Mg3STe2 (P3m1)

This crystal was modelled from Zn3STe2 (P3m1; itself made from ZnTe by substitution) by replacing Zn by Mg.

How was it computed?
Structure relaxed by PBEsol in the program VASP. Also run on that structure: G0W0@PBE (ABINIT) and LDA+SOC (GPAW). Relaxed separately: the machine-learned potential PET-OMAD-S+D3(BJ).

Computing times, on virtual CPUs of a shared server
Method | k-points | One run
PBEsol (VASP) | 7×7×3 | not given
LDA+SOC (GPAW) | 7×7×3 | 93 s on 2 CPUs
GLLB-SC (GPAW) | 7×7×3 | 2.1 min on 2 CPUs
HSE06@PBE (GPAW) | 4×4×2 | 78 s on 2 CPUs
G0W0@PBE (ABINIT) | 3×3×1 | not given
PET-OMAD-S+D3(BJ) | n/a | under 1 s on 1 CPU
One run is the wall time to compute the 6-atom cell from scratch, at fixed geometry with those k-points, plus any analysis of its bands, orbitals and charges, which differs between methods.

The G0W0@PBE gap is rough, as its k-mesh is coarse. The formation energy's elemental references include the S8 molecule.

Where are the atoms?
The crystal is trigonal, P3m1 (No. 156), with a = 4.353 Å, c = 10.764 Å. Its sites are S 1c (2/3, 1/3, 0.4201); Mg 1b (1/3, 2/3, 0.8341), 1a (0, 0, 0.4758), 1c (2/3, 1/3, 0.1935); Te 1a (0, 0, 0.7341), 1b (1/3, 2/3, 0.0924).

What does the calculation predict?
Property | Method and value
Band gap (eV) | PBEsol gives 1.60, G0W0@PBE gives 2.88, LDA+SOC gives 1.18
Formation energy (eV/atom) | PBEsol gives −0.964, PET-OMAD-S+D3(BJ) gives −0.955
Volume per atom (Å³) | PBEsol gives 29.44, PET-OMAD-S+D3(BJ) gives 28.31
Mean static permittivity | PBEsol gives 8.0
Bulk modulus (GPa) | PBEsol gives 41, PET-OMAD-S+D3(BJ) gives 43
Harmonic-mean electron mass (m_e) | PBEsol gives 0.217, LDA+SOC gives 0.202

In PBEsol the gap is direct; the valence edge is mainly Te p. GLLB-SC in the program GPAW disagrees on the band gap, giving 3.65 eV. Local-orbital PBE in the program CP2K has no result, as it failed a test of convergence.

What is known of its stability?
At 0 K, PBEsol finds no imaginary vibration at the zone centre.